Ba4SrTa4O15 (P-3m1)

This crystal was modelled from Ba5Ta4O15 (P-3m1) by replacing 20% of the Ba by Sr in an ordered pattern.

How was it computed?
VASP relaxed the cell in HSE06, with PBE PAW potentials (O, Sr_sv, Ba_sv_GW, Ta_pv), a 520 eV cutoff, Gaussian smearing of 0.02 eV, 25% exact exchange screened at 0.2 1/Å, and energies, forces and stresses corrected to twice the k-points along each axis by r2SCAN's change. A copy was also relaxed with r2SCAN (VASP) and the machine-learned potential SevenNet-l3i5.

Computing times, on virtual CPUs of a shared AMD EPYC server
Method | k-points | One run
HSE06 (VASP) | 2×2×1 | 8 min on 16 CPUs
r2SCAN (VASP) | 5×5×2 | 5 min on 8 CPUs
SevenNet-l3i5 | n/a | 1.8 s on 1 CPU
One run is the wall time to compute the 24-atom cell from scratch, at fixed geometry with those k-points, plus any analysis of its bands, orbitals and charges, which differs between methods. Semilocal runs correct the energies, forces and stresses of HSE06 (VASP) for a coarse k-mesh, and a single run's time leaves them out.

The HSE06 k-mesh is coarse, which can put its gap about 0.1 eV off.

Where are the atoms?
data_Ba4SrTa4O15
_symmetry_space_group_name_H-M 'P-3m1'
_symmetry_Int_Tables_number 164
_cell_length_a 5.76
_cell_length_b 5.76
_cell_length_c 11.842
_cell_angle_alpha 90
_cell_angle_beta 90
_cell_angle_gamma 120
loop_
_atom_site_label
_atom_site_fract_x
_atom_site_fract_y
_atom_site_fract_z
O1 0 0.5 0
O2 0.1637 0.3274 0.3841
O3 0.3334 0.1667 0.1869
Sr1 0 0 0
Ba1 0.3333 0.6667 0.2106
Ba2 0.6667 0.3333 0.4345
Ta1 0 0 0.3107
Ta2 0.6667 0.3333 0.1019

What does the calculation predict?
Method | Band gap (eV) | Formation energy (eV/atom) | Volume per atom (Å³) | Bulk modulus (GPa)
HSE06 | 4.55 | −3.163 | 14.18 | n/a
r2SCAN | 3.53 | −3.348 | 14.25 | n/a
SevenNet-l3i5 | n/a | −3.021 | 14.69 | 116

In HSE06 the gap is nearly direct; the conduction edge is mainly Ta d.

What has been measured?
The measured lattice constant a is 5.76 Å (Jawahar, 2002), while HSE06 gives 5.760 Å. The measured lattice constant c is 11.78 Å (Jawahar, 2002), while HSE06 gives 11.842 Å.

What is known of its stability?
At 0 K, SevenNet-l3i5 finds no imaginary vibration at the zone centre.